Relaxed structures: Ni

In pure Ni, one Ni atom in 27 was replaced by Cu, Ir or Au. All runs used one cell of 27 atoms, in which the atoms and the lattice relaxed.

Cu substituting for Ni in Ni (Fm-3m), 1 in 27, spin-polarized, relaxed in LDA:
{"group": "Fm-3m", "cell": {"a": 10.283}, "sites": [["Cu", "4a", 0, 0, 0], ["Ni", "24e", 0, 0, 0.3331], ["Ni", "32f", 0.1667, 0.1667, 0.3333], ["Ni", "48h", 0, 0.1672, 0.1672]]}

Ir substituting for Ni in Ni (Fm-3m), 1 in 27, spin-polarized, relaxed in LDA:
{"group": "Fm-3m", "cell": {"a": 10.333}, "sites": [["Ir", "4a", 0, 0, 0], ["Ni", "24e", 0, 0, 0.3342], ["Ni", "32f", 0.1666, 0.1666, 0.3334], ["Ni", "48h", 0, 0.1681, 0.1681]]}

Au substituting for Ni in Ni (Fm-3m), 1 in 27, spin-polarized, relaxed in LDA:
{"group": "Fm-3m", "cell": {"a": 10.364}, "sites": [["Au", "4a", 0, 0, 0], ["Ni", "24e", 0, 0, 0.3337], ["Ni", "32f", 0.1667, 0.1667, 0.3333], ["Ni", "48h", 0, 0.1704, 0.1704]]}
